Relaxed structures: AuSnAs

In AuSnAs, one Sn atom in 9 was replaced by Al, Pb or Bi. All runs used one cell of 27 atoms, in which the atoms and the lattice relaxed.

AuSnAs (P3m1), relaxed in r2SCAN:
{"group": "P3m1", "cell": {"a": 3.952, "c": 4.816}, "sites": [["As", "1c", "2/3", "1/3", 0.2985], ["Au", "1a", 0, 0, 0.9944], ["Sn", "1b", "1/3", "2/3", 0.6498]]}

AuSnAs (P3m1), relaxed in PBEsol:
{"group": "P3m1", "cell": {"a": 3.905, "c": 4.864}, "sites": [["As", "1c", "2/3", "1/3", 0.2788], ["Au", "1a", 0, 0, 0.0014], ["Sn", "1b", "1/3", "2/3", 0.6624]]}

AuSnAs (P3m1), relaxed in r2SCAN+D3(BJ)-ATM:
{"group": "P3m1", "cell": {"a": 3.93, "c": 4.802}, "sites": [["As", "1c", "2/3", "1/3", 0.299], ["Au", "1a", 0, 0, 0.994], ["Sn", "1b", "1/3", "2/3", 0.6496]]}

Al substituting for Sn in AuSnAs (P3m1), 1 in 9, relaxed in r2SCAN:
{"group": "R3m", "cell": {"a": 11.824, "c": 14.359}, "sites": [["Al", "3a", 0, 0, 0.9815], ["As", "9b", 0.1052, 0.2105, 0.8834], ["As", "9b", 0.111, 0.5555, 0.8771], ["As", "9b", 0.111, 0.2221, 0.5458], ["Au", "9b", 0.202, 0.101, 0.1018], ["Au", "9b", 0.2208, 0.4417, 0.4431], ["Au", "9b", 0.2211, 0.1106, 0.4435], ["Sn", "3a", 0, 0, 0.3277], ["Sn", "3a", 0, 0, 0.6641], ["Sn", "18c", 0.0007, 0.3313, 0.9951]]}

Al substituting for Sn in AuSnAs (P3m1), 1 in 9, relaxed in PBEsol:
{"group": "R3m", "cell": {"a": 11.627, "c": 14.568}, "sites": [["Al", "3a", 0, 0, 0.0116], ["As", "9b", 0.2124, 0.1062, 0.1221], ["As", "9b", 0.2215, 0.443, 0.4622], ["As", "9b", 0.2217, 0.1108, 0.4599], ["Au", "9b", 0.1032, 0.2065, 0.895], ["Au", "9b", 0.109, 0.5545, 0.8884], ["Au", "9b", 0.1097, 0.2194, 0.5552], ["Sn", "3a", 0, 0, 0.3333], ["Sn", "3a", 0, 0, 0.6713], ["Sn", "18c", 0.0024, 0.3346, 0.668]]}

Pb substituting for Sn in AuSnAs (P3m1), 1 in 9, relaxed in r2SCAN:
{"group": "R3m", "cell": {"a": 11.877, "c": 14.538}, "sites": [["As", "9b", 0.1101, 0.5551, 0.8747], ["As", "9b", 0.1108, 0.2216, 0.8759], ["As", "9b", 0.1109, 0.5555, 0.209], ["Au", "9b", 0.2171, 0.4342, 0.4468], ["Au", "9b", 0.2198, 0.1099, 0.4424], ["Au", "9b", 0.2222, 0.4444, 0.775], ["Pb", "3a", 0, 0, 0.6711], ["Sn", "3a", 0, 0, 0.3258], ["Sn", "3a", 0, 0, 0.9939], ["Sn", "18c", 0.001, 0.3341, 0.9943]]}

Pb substituting for Sn in AuSnAs (P3m1), 1 in 9, relaxed in PBEsol:
{"group": "R3m", "cell": {"a": 11.768, "c": 14.604}, "sites": [["As", "9b", 0.2217, 0.1108, 0.7976], ["As", "9b", 0.2221, 0.1111, 0.1303], ["As", "9b", 0.2222, 0.4443, 0.1305], ["Au", "9b", 0.1048, 0.5524, 0.5519], ["Au", "9b", 0.1108, 0.2215, 0.2217], ["Au", "9b", 0.111, 0.5555, 0.2223], ["Pb", "3a", 0, 0, 0.9976], ["Sn", "3a", 0, 0, 0.3352], ["Sn", "3a", 0, 0, 0.668], ["Sn", "18c", 0.0001, 0.3329, 0.3347]]}

Bi substituting for Sn in AuSnAs (P3m1), 1 in 9, relaxed in r2SCAN:
{"group": "R3m", "cell": {"a": 11.896, "c": 14.508}, "sites": [["As", "9b", 0.1087, 0.5543, 0.2081], ["As", "9b", 0.1096, 0.5548, 0.8757], ["As", "9b", 0.1107, 0.2213, 0.8768], ["Au", "9b", 0.2182, 0.4363, 0.4456], ["Au", "9b", 0.221, 0.1105, 0.4423], ["Au", "9b", 0.222, 0.444, 0.7756], ["Bi", "3a", 0, 0, 0.6705], ["Sn", "3a", 0, 0, 0.3268], ["Sn", "3a", 0, 0, 0.9944], ["Sn", "18c", 0.0006, 0.3338, 0.994]]}

Bi substituting for Sn in AuSnAs (P3m1), 1 in 9, relaxed in PBEsol:
{"group": "R3m", "cell": {"a": 11.776, "c": 14.6}, "sites": [["As", "9b", 0.2203, 0.4407, 0.7977], ["As", "9b", 0.222, 0.111, 0.4622], ["As", "9b", 0.2222, 0.1111, 0.7981], ["Au", "9b", 0.1071, 0.5535, 0.5544], ["Au", "9b", 0.1103, 0.5552, 0.887], ["Au", "9b", 0.1103, 0.2206, 0.5552], ["Bi", "3a", 0, 0, 0.9995], ["Sn", "3a", 0, 0, 0.3318], ["Sn", "3a", 0, 0, 0.6693], ["Sn", "18c", 0.0016, 0.3339, 0.3347]]}

Bi substituting for Sn in AuSnAs (P3m1), 1 in 9, relaxed in r2SCAN+D3(BJ)-ATM:
{"group": "R3m", "cell": {"a": 11.831, "c": 14.467}, "sites": [["As", "9b", 0.1089, 0.5544, 0.2085], ["As", "9b", 0.1097, 0.5548, 0.8759], ["As", "9b", 0.1106, 0.2213, 0.877], ["Au", "9b", 0.218, 0.4359, 0.4455], ["Au", "9b", 0.221, 0.1105, 0.4421], ["Au", "9b", 0.2219, 0.4438, 0.7754], ["Bi", "3a", 0, 0, 0.6706], ["Sn", "3a", 0, 0, 0.3266], ["Sn", "3a", 0, 0, 0.9946], ["Sn", "18c", 0.0007, 0.3338, 0.9938]]}
